Relaxed structures: LuVO4

In LuVO4, one Lu atom in 6 was replaced by Na, Nb or W. All runs used one cell of 36 atoms, in which the atoms and the lattice relaxed.

Na substituting for Lu in LuVO4 (I41/amd), 1 in 6, spin-polarized, relaxed in r2SCAN:
{"group": "I-4m2", "cell": {"a": 7.041, "c": 18.714}, "sites": [["Lu", "2b", 0, 0, 0.5], ["Lu", "4e", 0, 0, 0.1684], ["Lu", "4f", 0, 0.5, 0.0838], ["Na", "2d", 0, 0.5, 0.75], ["O", "8i", 0, 0.1822, 0.726], ["O", "8i", 0, 0.1874, 0.058], ["O", "8i", 0, 0.1884, 0.3916], ["O", "8i", 0, 0.3036, 0.8659], ["O", "8i", 0, 0.3128, 0.5232], ["O", "8i", 0, 0.3139, 0.1916], ["V", "2a", 0, 0, 0], ["V", "2c", 0, 0.5, 0.25], ["V", "4e", 0, 0, 0.3322], ["V", "4f", 0, 0.5, 0.5816]]}

Na substituting for Lu in LuVO4 (I41/amd), 1 in 6, spin-polarized, relaxed in PBEsol:
{"group": "I-4m2", "cell": {"a": 7.036, "c": 18.598}, "sites": [["Lu", "2c", 0, 0.5, 0.25], ["Lu", "4e", 0, 0, 0.1662], ["Lu", "4f", 0, 0.5, 0.5817], ["Na", "2b", 0, 0, 0.5], ["O", "8i", 0, 0.1865, 0.9413], ["O", "8i", 0, 0.1879, 0.2728], ["O", "8i", 0, 0.1977, 0.6164], ["O", "8i", 0, 0.3111, 0.1419], ["O", "8i", 0, 0.3118, 0.808], ["O", "8i", 0, 0.3179, 0.4764], ["V", "2a", 0, 0, 0], ["V", "2d", 0, 0.5, 0.75], ["V", "4e", 0, 0, 0.3318], ["V", "4f", 0, 0.5, 0.0822]]}

Na substituting for Lu in LuVO4 (I41/amd), 1 in 6, spin-polarized, relaxed in r2SCAN+D3(BJ)-ATM:
{"group": "I-4m2", "cell": {"a": 7.024, "c": 18.682}, "sites": [["Lu", "2b", 0, 0, 0.5], ["Lu", "4e", 0, 0, 0.1685], ["Lu", "4f", 0, 0.5, 0.0838], ["Na", "2d", 0, 0.5, 0.75], ["O", "8i", 0, 0.1827, 0.726], ["O", "8i", 0, 0.1876, 0.058], ["O", "8i", 0, 0.1886, 0.3916], ["O", "8i", 0, 0.3034, 0.8656], ["O", "8i", 0, 0.3126, 0.5233], ["O", "8i", 0, 0.3136, 0.1915], ["V", "2a", 0, 0, 0], ["V", "2c", 0, 0.5, 0.25], ["V", "4e", 0, 0, 0.3322], ["V", "4f", 0, 0.5, 0.5817]]}

Nb substituting for Lu in LuVO4 (I41/amd), 1 in 6, relaxed in r2SCAN:
{"group": "I-4m2", "cell": {"a": 6.96, "c": 18.565}, "sites": [["Lu", "2b", 0, 0, 0.5], ["Lu", "4e", 0, 0, 0.1684], ["Lu", "4f", 0, 0.5, 0.0819], ["Nb", "2d", 0, 0.5, 0.75], ["O", "8i", 0, 0.186, 0.0595], ["O", "8i", 0, 0.1878, 0.3936], ["O", "8i", 0, 0.1959, 0.7235], ["O", "8i", 0, 0.3118, 0.1915], ["O", "8i", 0, 0.314, 0.5276], ["O", "8i", 0, 0.3208, 0.8476], ["V", "2a", 0, 0, 0], ["V", "2c", 0, 0.5, 0.25], ["V", "4e", 0, 0, 0.3339], ["V", "4f", 0, 0.5, 0.5874]]}

Nb substituting for Lu in LuVO4 (I41/amd), 1 in 6, relaxed in PBEsol:
{"group": "I-4m2", "cell": {"a": 6.947, "c": 18.447}, "sites": [["Lu", "2c", 0, 0.5, 0.25], ["Lu", "4e", 0, 0, 0.168], ["Lu", "4f", 0, 0.5, 0.5818], ["Nb", "2b", 0, 0, 0.5], ["O", "8i", 0, 0.1794, 0.5972], ["O", "8i", 0, 0.1866, 0.2773], ["O", "8i", 0, 0.1889, 0.9412], ["O", "8i", 0, 0.3026, 0.4736], ["O", "8i", 0, 0.3118, 0.1437], ["O", "8i", 0, 0.3135, 0.8098], ["V", "2a", 0, 0, 0], ["V", "2d", 0, 0.5, 0.75], ["V", "4e", 0, 0, 0.3373], ["V", "4f", 0, 0.5, 0.0837]]}

Nb substituting for Lu in LuVO4 (I41/amd), 1 in 6, relaxed in r2SCAN+D3(BJ)-ATM:
{"group": "I-4m2", "cell": {"a": 6.945, "c": 18.54}, "sites": [["Lu", "2b", 0, 0, 0.5], ["Lu", "4e", 0, 0, 0.1683], ["Lu", "4f", 0, 0.5, 0.082], ["Nb", "2d", 0, 0.5, 0.75], ["O", "8i", 0, 0.1862, 0.0595], ["O", "8i", 0, 0.188, 0.3936], ["O", "8i", 0, 0.1963, 0.7235], ["O", "8i", 0, 0.3115, 0.1915], ["O", "8i", 0, 0.3137, 0.5275], ["O", "8i", 0, 0.3205, 0.8477], ["V", "2a", 0, 0, 0], ["V", "2c", 0, 0.5, 0.25], ["V", "4e", 0, 0, 0.3338], ["V", "4f", 0, 0.5, 0.5873]]}

Nb substituting for Lu in LuVO4 (I41/amd), 1 in 6, relaxed in HSE06:
{"group": "I-4m2", "cell": {"a": 6.986, "c": 18.513}, "sites": [["Lu", "2b", 0, 0, 0.5], ["Lu", "4e", 0, 0, 0.1691], ["Lu", "4f", 0, 0.5, 0.0818], ["Nb", "2d", 0, 0.5, 0.75], ["O", "8i", 0, 0.1846, 0.059], ["O", "8i", 0, 0.1866, 0.3935], ["O", "8i", 0, 0.1923, 0.7227], ["O", "8i", 0, 0.3136, 0.1918], ["O", "8i", 0, 0.3156, 0.5287], ["O", "8i", 0, 0.3222, 0.8478], ["V", "2a", 0, 0, 0], ["V", "2c", 0, 0.5, 0.25], ["V", "4e", 0, 0, 0.3341], ["V", "4f", 0, 0.5, 0.588]]}

W substituting for Lu in LuVO4 (I41/amd), 1 in 6, spin-polarized, relaxed in r2SCAN:
36
Lattice="0 6.8937 0 6.966 0 0.1077 3.3394 3.4468 -9.3288" pbc="T T T"
Lu 10.29 3.447 -9.214
V 6.638 6.894 -9.229
O 5.491 3.447 -8.764
O 8.104 3.447 -8.827
O 5.238 6.894 -8.184
O 8.048 6.894 -8.153
W 3.171 6.894 -8.021
V 6.822 3.447 -7.71
O 3.346 4.817 -7.32
O 3.346 8.971 -7.32
O 6.867 4.757 -6.615
O 6.867 9.03 -6.615
V 3.383 3.447 -6.258
O 2.414 6.894 -6.053
Lu 7.099 6.894 -6.073
O 5.041 6.894 -5.342
O 2.093 3.447 -5.159
O 4.696 3.447 -5.175
V 3.542 6.894 -4.667
Lu 6.87 3.447 -4.609
O 7.161 5.596 -4.102
O 7.161 8.191 -4.102
O 3.385 5.606 -3.558
O 3.385 8.182 -3.558
Lu 3.379 3.447 -3.101
V 7.015 6.894 -3.008
O 5.531 3.447 -2.688
O 1.245 3.447 -2.647
O 5.644 6.894 -2.001
O 1.266 6.894 -1.914
V 6.828 3.447 -1.554
Lu 3.456 6.894 -1.521
O 3.357 2.154 -1.008
O 3.357 4.74 -1.008
O 6.815 2.226 -0.166
O 6.815 4.668 -0.166

W substituting for Lu in LuVO4 (I41/amd), 1 in 6, spin-polarized, relaxed in PBEsol (doubtful):
36
Lattice="0 6.8539 0 6.9441 0 0.1306 3.297 3.427 -9.257" pbc="T T T"
V 6.551 6.854 -9.123
O 8.025 3.427 -8.765
O 5.396 3.427 -8.654
O 5.064 6.854 -8.143
O 8.01 6.854 -8.072
W 3.107 6.854 -7.926
V 6.753 3.427 -7.633
O 3.249 4.821 -7.312
O 3.249 8.887 -7.312
O 6.836 4.741 -6.542
O 6.836 8.967 -6.542
V 3.337 3.427 -6.236
O 2.464 6.854 -5.987
Lu 7.156 6.854 -5.99
O 5.113 6.854 -5.263
O 4.669 3.427 -5.175
O 2.08 3.427 -5.088
Lu 6.836 3.427 -4.573
V 3.602 6.854 -4.602
O 7.19 5.547 -4.042
O 7.19 8.161 -4.042
O 3.418 5.563 -3.502
O 3.418 8.145 -3.502
Lu 3.342 3.427 -3.026
V 7.018 6.854 -2.963
O 5.523 3.427 -2.669
O 1.201 3.427 -2.596
O 5.64 6.854 -1.962
O 1.276 6.854 -1.876
V 6.765 3.427 -1.49
Lu 3.455 6.854 -1.494
O 3.318 2.135 -0.994
O 3.318 4.719 -0.994
O 6.687 2.212 -0.207
O 6.687 4.642 -0.207
Lu 6.901 6.854 0.115

W substituting for Lu in LuVO4 (I41/amd), 1 in 6, spin-polarized, relaxed in r2SCAN+D3(BJ)-ATM:
36
Lattice="0 6.8773 0 6.9518 0 0.1054 3.3355 3.4387 -9.3163" pbc="T T T"
Lu 10.272 3.439 -9.207
V 6.626 6.877 -9.217
O 5.48 3.439 -8.754
O 8.092 3.439 -8.817
O 5.232 6.877 -8.166
O 8.037 6.877 -8.145
W 3.168 6.877 -8.008
V 6.81 3.439 -7.702
O 3.342 4.81 -7.311
O 3.342 8.945 -7.311
O 6.853 4.748 -6.607
O 6.853 9.007 -6.607
V 3.378 3.439 -6.25
Lu 7.086 6.877 -6.068
O 2.408 6.877 -6.044
O 5.034 6.877 -5.334
O 2.089 3.439 -5.153
O 4.689 3.439 -5.168
V 3.534 6.877 -4.661
Lu 6.856 3.439 -4.605
O 7.152 5.581 -4.1
O 7.152 8.174 -4.1
O 3.377 5.591 -3.552
O 3.377 8.163 -3.552
Lu 3.372 3.439 -3.096
V 7.002 6.877 -3.007
O 5.518 3.439 -2.687
O 1.244 3.439 -2.646
O 5.632 6.877 -1.999
O 1.266 6.877 -1.912
V 6.815 3.439 -1.554
Lu 3.45 6.877 -1.52
O 3.349 2.147 -1.008
O 3.349 4.73 -1.008
O 6.804 2.219 -0.169
O 6.804 4.658 -0.169

W substituting for Lu in LuVO4 (I41/amd), 1 in 6, spin-polarized, relaxed in HSE06:
36
Lattice="0 6.9192 0 6.9844 0 0.102 3.3555 3.4596 -9.3162" pbc="T T T"
Lu 10.326 3.46 -9.201
V 6.672 6.919 -9.223
O 5.53 3.46 -8.751
O 8.125 3.46 -8.811
O 5.304 6.919 -8.185
O 8.063 6.919 -8.159
W 3.183 6.919 -8.015
V 6.85 3.46 -7.702
O 3.361 4.815 -7.299
O 3.361 9.024 -7.299
O 6.892 4.763 -6.616
O 6.892 9.076 -6.616
V 3.396 3.46 -6.248
Lu 7.107 6.919 -6.076
O 2.422 6.919 -6.039
O 5.034 6.919 -5.338
O 2.111 3.46 -5.163
O 4.7 3.46 -5.175
V 3.548 6.919 -4.667
Lu 6.892 3.46 -4.605
O 7.161 5.627 -4.092
O 7.161 8.211 -4.092
O 3.397 5.637 -3.566
O 3.397 8.202 -3.566
Lu 3.394 3.46 -3.106
V 7.028 6.919 -3.008
O 5.555 3.46 -2.668
O 1.249 3.46 -2.639
O 5.668 6.919 -2.007
O 1.261 6.919 -1.926
V 6.859 3.46 -1.551
Lu 3.462 6.919 -1.52
O 3.367 2.173 -0.995
O 3.367 4.746 -0.995
O 6.849 2.239 -0.174
O 6.849 4.68 -0.174
